Relaxed structures: W3MoN4

One point defect at a time was put into W3MoN4: Mo vacancy; W vacancy (site 3 of 3); B interstitial. The perfect cell has 32 atoms. Its lattice was held, and the atoms relaxed.

A neutral Mo vacancy in W3MoN4 (P3m1), 32-atom cell, relaxed in PBE (VASP):
{"group": "P3m1", "cell": {"a": 5.855, "c": 12.818}, "sites": [["Mo", "3d", 0.0186, 0.5093, 0.6808], ["N", "1a", 0, 0, 0.0139], ["N", "1a", 0, 0, 0.499], ["N", "1c", "2/3", "1/3", 0.2684], ["N", "1c", "2/3", "1/3", 0.7576], ["N", "3d", 0.0022, 0.5011, 0.5244], ["N", "3d", 0.165, 0.3299, 0.2664], ["N", "3d", 0.1684, 0.3367, 0.7625], ["N", "3d", 0.5031, 0.0062, 0.0132], ["W", "1a", 0, 0, 0.1701], ["W", "1c", "2/3", "1/3", 0.4253], ["W", "1c", "2/3", "1/3", 0.9143], ["W", "3d", 0.1663, 0.3327, 0.9176], ["W", "3d", 0.172, 0.344, 0.4241], ["W", "3d", 0.5013, 0.0027, 0.1704]]}

A neutral W vacancy (site 3 of 3) in W3MoN4 (P3m1), 32-atom cell, relaxed in PBE (VASP):
{"group": "P3m1", "cell": {"a": 5.855, "c": 12.818}, "sites": [["Mo", "1b", "1/3", "2/3", 0.6758], ["Mo", "3d", 0.3401, 0.1701, 0.6752], ["N", "1a", 0, 0, 0.2649], ["N", "1a", 0, 0, 0.751], ["N", "1b", "1/3", "2/3", 0.0098], ["N", "1b", "1/3", "2/3", 0.5179], ["N", "3d", 0.0012, 0.5006, 0.2643], ["N", "3d", 0.3288, 0.1644, 0.0091], ["N", "3d", 0.3316, 0.1658, 0.5177], ["N", "3d", 0.5001, 0.0003, 0.7737], ["W", "1a", 0, 0, 0.4212], ["W", "1b", "1/3", "2/3", 0.1675], ["W", "3d", 0.0012, 0.5006, 0.4226], ["W", "3d", 0.332, 0.166, 0.1666], ["W", "3d", 0.5083, 0.0166, 0.9284]]}

A neutral B interstitial in W3MoN4 (P3m1), 32-atom cell, relaxed in PBE (VASP):
33
Lattice="5.8549 0 0 -2.9275 5.0705 0 0 0 12.8181" pbc="T T T"
N -0.036 1.682 0.14
N 2.844 1.669 0.115
N 1.392 4.183 0.115
B -2.092 3.876 1.227
W 3.001 1.782 2.14
W 1.569 4.262 2.14
W 0.111 1.767 2.15
N 4.475 0.906 3.344
W -1.407 4.271 3.257
N 1.542 1.142 3.467
N 0.286 3.319 3.467
N 2.757 3.295 3.523
W 4.445 0.889 5.345
W 1.489 0.934 5.492
W 0.079 3.377 5.492
W 2.954 3.408 5.506
N 3.058 1.665 6.611
N -1.407 4.271 6.642
N 1.496 4.37 6.611
N -0.056 1.671 6.655
Mo -0.059 1.669 8.621
Mo 2.928 1.661 8.566
Mo -1.498 4.218 8.603
Mo 1.428 4.26 8.566
N 1.447 0.838 9.715
N 2.85 3.349 9.689
N -0.026 3.388 9.715
N 4.329 0.822 9.791
W 2.812 3.327 11.628
W 1.4 0.862 11.676
W -0.028 3.336 11.676
W 4.332 0.824 11.781
N -1.517 4.207 12.813
